Mg2LuCo9 (P63/mmc)

The starting structure is that of Mg2TbCu9 (P63/mmc), with Cu replaced by Co, and Tb replaced by Lu.

Method
VASP relaxed the atoms and the lattice in PBE, with PBE PAW potentials (Mg, Co, Lu_3), a 520 eV cutoff, Gaussian smearing of 0.1 eV and 6×6×2 k-points along the computed cell's own vectors. The spins are collinear and spin–orbit coupling is left out, so no moment has an orbital part. An atom's moment is the part within a sphere round it, so the atoms' moments needn't add up to the cell's. In a test, such moments on V to Ni lay typically 0.2 to 0.4 μB from measured ordered moments.

Computing times, on virtual CPUs of a shared server
Method | k-points | Work | Runs | Total CPU time
PBE (VASP) | 6×6×2 | 1 cell of 24 atoms, relaxed | 2 | 93 min
A total includes any relaxation, mostly from another method's geometry, and further runs for band edges, spin states, other properties or references, whose cells and meshes can differ.

The PBE formation energy is against the pure elements, each relaxed by the same method, and has no fitted corrections. In a test on known compounds, such values lay typically 0.05 eV per atom from measured enthalpies, and over 0.18 in one case of ten. It doesn't show whether the crystal is stable against other compounds.

Results
Net spin moment of the 24-atom cell: PBE gives 25.52 μB
Formation energy: PBE gives −0.084 eV/atom
Volume: PBE gives 13.33 Å³ per atom

In PBE the state given has parallel spins, and no gap or one of under 0.1 eV. Its spins started with sizes of 2.5 μB on Co. The crystal was relaxed from a start with parallel spins. No other order was tried, so the true one is left open. The relaxation kept the symmetry of the atoms and their starting spins. Any distortions of under 0.02 Å were then averaged out.

Structure
The crystal is hexagonal, P63/mmc (No. 194), with a = 4.859 Å, c = 15.650 Å. These and the sites are of the conventional cell, and the computed one has 24 atoms.

Element | Site | Position | Spin moment in PBE (μB)
Mg | 4f | 2/3, 1/3, 0.0348 | −0.03
Co | 2a | 0, 0, 0 | 1.54
Co | 2b | 0, 0, 1/4 | 1.51
Co | 2c | 1/3, 2/3, 1/4 | 1.49
Co | 12k | 0.1688, 0.3376, 0.1237 | 1.50
Lu | 2d | 2/3, 1/3, 1/4 | −0.28